Relaxed structures: InGaAl2N3As

In InGaAl2N3As, every As atom was replaced by P or Sb. Each began in the structure of InGaAl2N3As, and the atoms and the lattice relaxed within its symmetry.

InGaAl2N3As (Pm), relaxed in PBEsol (our DFT code):
{"group": "Pm", "cell": {"a": 5.649, "b": 3.307, "c": 6.09, "beta": 92.59}, "sites": [["Al", "1a", 0.0635, 0, 0.3315], ["Al", "1b", 0.984, 0.5, 0.8287], ["As", "1a", 0.6482, 0, 0.3712], ["Ga", "1a", 0.4715, 0, 0.705], ["In", "1b", 0.4684, 0.5, 0.1147], ["N", "1a", 0.1165, 0, 0.6823], ["N", "1b", 0.0911, 0.5, 0.1537], ["N", "1b", 0.6368, 0.5, 0.8128]]}

InGaAl2N3P (Pm), relaxed in PBEsol (our DFT code):
{"group": "Pm", "cell": {"a": 5.57, "b": 3.326, "c": 5.973, "beta": 92.19}, "sites": [["Al", "1a", 0.0521, 0, 0.3336], ["Al", "1b", 0.9857, 0.5, 0.8289], ["Ga", "1a", 0.4776, 0, 0.6977], ["In", "1b", 0.475, 0.5, 0.1254], ["N", "1a", 0.1175, 0, 0.6802], ["N", "1b", 0.0913, 0.5, 0.1554], ["N", "1b", 0.6359, 0.5, 0.8128], ["P", "1a", 0.6448, 0, 0.366]]}

InGaAl2N3P (Pm), relaxed in r2SCAN (our DFT code):
{"group": "Pm", "cell": {"a": 5.574, "b": 3.339, "c": 5.971, "beta": 92.11}, "sites": [["Al", "1a", 0.0485, 0, 0.3335], ["Al", "1b", 0.986, 0.5, 0.8298], ["Ga", "1a", 0.4799, 0, 0.6965], ["In", "1b", 0.4752, 0.5, 0.1258], ["N", "1a", 0.1185, 0, 0.6811], ["N", "1b", 0.0917, 0.5, 0.1563], ["N", "1b", 0.6369, 0.5, 0.8131], ["P", "1a", 0.6433, 0, 0.364]]}

InGaAl2N3P (Pm), relaxed in OFR2 (VASP):
{"group": "Pm", "cell": {"a": 5.576, "b": 3.332, "c": 5.969, "beta": 92.06}, "sites": [["Al", "1a", 0.0494, 0, 0.3339], ["Al", "1b", 0.9863, 0.5, 0.8294], ["Ga", "1a", 0.479, 0, 0.6971], ["In", "1b", 0.4752, 0.5, 0.1262], ["N", "1a", 0.1179, 0, 0.6802], ["N", "1b", 0.0912, 0.5, 0.1557], ["N", "1b", 0.6368, 0.5, 0.8126], ["P", "1a", 0.6442, 0, 0.365]]}

InGaAl2N3P (Pm), relaxed in HSE06 (our DFT code):
{"group": "Pm", "cell": {"a": 5.557, "b": 3.338, "c": 5.97, "beta": 92.11}, "sites": [["Al", "1a", 0.0496, 0, 0.3328], ["Al", "1b", 0.9853, 0.5, 0.8293], ["Ga", "1a", 0.4796, 0, 0.6969], ["In", "1b", 0.4759, 0.5, 0.1265], ["N", "1a", 0.1182, 0, 0.6809], ["N", "1b", 0.0926, 0.5, 0.1557], ["N", "1b", 0.6353, 0.5, 0.8139], ["P", "1a", 0.6435, 0, 0.3639]]}

InGaAl2N3P (Pm), relaxed in LDA (CP2K):
{"group": "Pm", "cell": {"a": 5.552, "b": 3.304, "c": 5.929, "beta": 92.08}, "sites": [["Al", "1a", 0.0503, 0, 0.3341], ["Al", "1b", 0.9859, 0.5, 0.8295], ["Ga", "1a", 0.4782, 0, 0.6971], ["In", "1b", 0.4741, 0.5, 0.1256], ["N", "1a", 0.1177, 0, 0.68], ["N", "1b", 0.0911, 0.5, 0.1563], ["N", "1b", 0.6373, 0.5, 0.8125], ["P", "1a", 0.6453, 0, 0.365]]}

InGaAl2N3Sb (Pm), unstable to distortion according to a learned potential, relaxed in r2SCAN (our DFT code):
{"group": "Pm", "cell": {"a": 5.202, "b": 3.156, "c": 8.218, "beta": 91.14}, "sites": [["Al", "1a", 0.9969, 0, 0.7746], ["Al", "1b", 0.0269, 0.5, 0.1292], ["Ga", "1a", 0.5319, 0, 0.2809], ["In", "1b", 0.4749, 0.5, 0.9547], ["N", "1a", 0.2113, 0, 0.1659], ["N", "1b", 0.0309, 0.5, 0.8896], ["N", "1b", 0.6915, 0.5, 0.1944], ["Sb", "1a", 0.5156, 0, 0.6109]]}

InGaAl2N3Sb (Pm), unstable to distortion according to a learned potential, relaxed in OFR2 (VASP):
{"group": "Pm", "cell": {"a": 5.189, "b": 3.155, "c": 8.19, "beta": 91.16}, "sites": [["Al", "1a", 0.9956, 0, 0.771], ["Al", "1b", 0.0279, 0.5, 0.1285], ["Ga", "1a", 0.5336, 0, 0.2837], ["In", "1b", 0.4763, 0.5, 0.9554], ["N", "1a", 0.2151, 0, 0.1641], ["N", "1b", 0.0281, 0.5, 0.8889], ["N", "1b", 0.6932, 0.5, 0.1971], ["Sb", "1a", 0.5101, 0, 0.6113]]}

InGaAl2N3Sb (Pm), unstable to distortion according to a learned potential, relaxed in HSE06 (our DFT code):
{"group": "Pm", "cell": {"a": 5.191, "b": 3.121, "c": 8.364, "beta": 91.88}, "sites": [["Al", "1a", 0.984, 0, 0.7771], ["Al", "1b", 0.0289, 0.5, 0.1265], ["Ga", "1a", 0.5396, 0, 0.2817], ["In", "1b", 0.4724, 0.5, 0.9623], ["N", "1a", 0.2215, 0, 0.1597], ["N", "1b", 0.0265, 0.5, 0.8903], ["N", "1b", 0.6998, 0.5, 0.1967], ["Sb", "1a", 0.5073, 0, 0.6058]]}

InGaAl2N3Sb (Pm), unstable to distortion according to a learned potential, relaxed in LDA (CP2K):
{"group": "Pm", "cell": {"a": 5.132, "b": 3.135, "c": 8.146, "beta": 90.91}, "sites": [["Al", "1a", 0.9966, 0, 0.7724], ["Al", "1b", 0.0285, 0.5, 0.1281], ["Ga", "1a", 0.5327, 0, 0.2841], ["In", "1b", 0.4804, 0.5, 0.9546], ["N", "1a", 0.2141, 0, 0.163], ["N", "1b", 0.0244, 0.5, 0.8889], ["N", "1b", 0.6936, 0.5, 0.1972], ["Sb", "1a", 0.5097, 0, 0.6116]]}

InGaAl2N3Sb (Pm), held on the lattice of InGaAl2N3As, relaxed in PBEsol (our DFT code):
{"group": "Pm", "cell": {"a": 5.649, "b": 3.307, "c": 6.09, "beta": 92.59}, "sites": [["Al", "1a", 0.101, 0, 0.3411], ["Al", "1b", 0.98, 0.5, 0.8347], ["Ga", "1a", 0.4589, 0, 0.7191], ["In", "1b", 0.4497, 0.5, 0.0866], ["N", "1a", 0.1094, 0, 0.6907], ["N", "1b", 0.0834, 0.5, 0.1612], ["N", "1b", 0.6423, 0.5, 0.7966], ["Sb", "1a", 0.6555, 0, 0.37]]}

InGaAl2N3Sb (Pm), held on the lattice of InGaAl2N3As, relaxed in r2SCAN (our DFT code):
{"group": "Pm", "cell": {"a": 5.64, "b": 3.34, "c": 6.078, "beta": 92.41}, "sites": [["Al", "1a", 0.0945, 0, 0.3394], ["Al", "1b", 0.9813, 0.5, 0.8346], ["Ga", "1a", 0.4626, 0, 0.7214], ["In", "1b", 0.4508, 0.5, 0.0869], ["N", "1a", 0.111, 0, 0.6907], ["N", "1b", 0.0849, 0.5, 0.161], ["N", "1b", 0.645, 0.5, 0.7981], ["Sb", "1a", 0.6498, 0, 0.368]]}

InGaAl2N3Sb (Pm), held on the lattice of InGaAl2N3As, relaxed in OFR2 (VASP):
{"group": "Pm", "cell": {"a": 5.652, "b": 3.324, "c": 6.082, "beta": 92.39}, "sites": [["Al", "1a", 0.0968, 0, 0.3413], ["Al", "1b", 0.9813, 0.5, 0.8349], ["Ga", "1a", 0.4609, 0, 0.7204], ["In", "1b", 0.4506, 0.5, 0.0869], ["N", "1a", 0.11, 0, 0.6901], ["N", "1b", 0.0841, 0.5, 0.1611], ["N", "1b", 0.6443, 0.5, 0.7966], ["Sb", "1a", 0.6521, 0, 0.3687]]}

InGaAl2N3Sb (Pm), held on the lattice of InGaAl2N3As, relaxed in HSE06 (our DFT code):
{"group": "Pm", "cell": {"a": 5.61, "b": 3.351, "c": 6.072, "beta": 92.45}, "sites": [["Al", "1a", 0.0972, 0, 0.335], ["Al", "1b", 0.9783, 0.5, 0.835], ["Ga", "1a", 0.4615, 0, 0.7166], ["In", "1b", 0.4539, 0.5, 0.0925], ["N", "1a", 0.1111, 0, 0.6951], ["N", "1b", 0.0872, 0.5, 0.1579], ["N", "1b", 0.637, 0.5, 0.801], ["Sb", "1a", 0.6538, 0, 0.3669]]}

InGaAl2N3Sb (Pm), held on the lattice of InGaAl2N3As, relaxed in LDA (CP2K):
{"group": "Pm", "cell": {"a": 5.628, "b": 3.285, "c": 6.047, "beta": 92.54}, "sites": [["Al", "1a", 0.0957, 0, 0.3423], ["Al", "1b", 0.9814, 0.5, 0.8352], ["Ga", "1a", 0.4611, 0, 0.7187], ["In", "1b", 0.4489, 0.5, 0.086], ["N", "1a", 0.1106, 0, 0.6901], ["N", "1b", 0.0834, 0.5, 0.1627], ["N", "1b", 0.6457, 0.5, 0.7966], ["Sb", "1a", 0.6533, 0, 0.3684]]}
